Relaxed structures: CrIr5

Films of CrIr5 with (010) faces were cut to different thicknesses. Each has the bulk's composition, and bare surfaces. The in-plane lattice was held at the bulk's, and all atoms relaxed.

The (010) surface of CrIr5 (Cmmm), 5.7 Å film, spin-polarized, relaxed in PBEsol:
6
Lattice="3.7986 0 0 0 3.7908 0 0 0 16.7234" pbc="T T F"
Ir 0 0 6.596
Ir 1.899 1.895 6.595
Ir 1.899 0 8.362
Cr 0 1.895 8.362
Ir 0 0 10.127
Ir 1.899 1.895 10.129

The (010) surface of CrIr5 (Cmmm), 11.4 Å film, spin-polarized, relaxed in PBEsol:
12
Lattice="3.7986 0 0 0 3.7908 0 0 0 22.401" pbc="T T F"
Ir 0 0 6.591
Ir 1.899 1.895 6.591
Cr 0 1.895 8.278
Ir 1.899 0 8.372
Ir 0 0 10.215
Ir 1.899 1.895 10.228
Ir 1.899 0 12.173
Ir 0 1.895 12.186
Ir 1.899 1.895 14.029
Cr 0 0 14.123
Ir 1.899 0 15.81
Ir 0 1.895 15.81

The (010) surface of CrIr5 (Cmmm), 17.0 Å film, spin-polarized, relaxed in PBEsol:
18
Lattice="3.7986 0 0 0 3.7908 0 0 0 28.0786" pbc="T T F"
Ir 0 0 6.593
Ir 1.899 1.895 6.592
Cr 0 1.895 8.285
Ir 1.899 0 8.372
Ir 0 0 10.202
Ir 1.899 1.895 10.235
Ir 1.899 0 12.183
Ir 0 1.895 12.194
Cr 0 0 14.039
Ir 1.899 1.895 14.039
Ir 1.899 0 15.895
Ir 0 1.895 15.885
Ir 1.899 1.895 17.843
Ir 0 0 17.876
Ir 1.899 0 19.706
Cr 0 1.895 19.794
Ir 0 0 21.485
Ir 1.899 1.895 21.487

The (010) surface of CrIr5 (Cmmm), 22.7 Å film, spin-polarized, relaxed in PBEsol:
24
Lattice="3.7986 0 0 0 3.7908 0 0 0 33.7562" pbc="T T F"
Ir 0 0 6.592
Ir 1.899 1.895 6.59
Cr 0 1.895 8.28
Ir 1.899 0 8.372
Ir 0 0 10.204
Ir 1.899 1.895 10.234
Ir 1.899 0 12.183
Ir 0 1.895 12.191
Cr 0 0 14.042
Ir 1.899 1.895 14.039
Ir 1.899 0 15.902
Ir 0 1.895 15.874
Ir 0 0 17.882
Ir 1.899 1.895 17.854
Ir 1.899 0 19.717
Cr 0 1.895 19.714
Ir 0 0 21.565
Ir 1.899 1.895 21.574
Ir 1.899 0 23.522
Ir 0 1.895 23.552
Ir 1.899 1.895 25.385
Cr 0 0 25.476
Ir 1.899 0 27.166
Ir 0 1.895 27.164
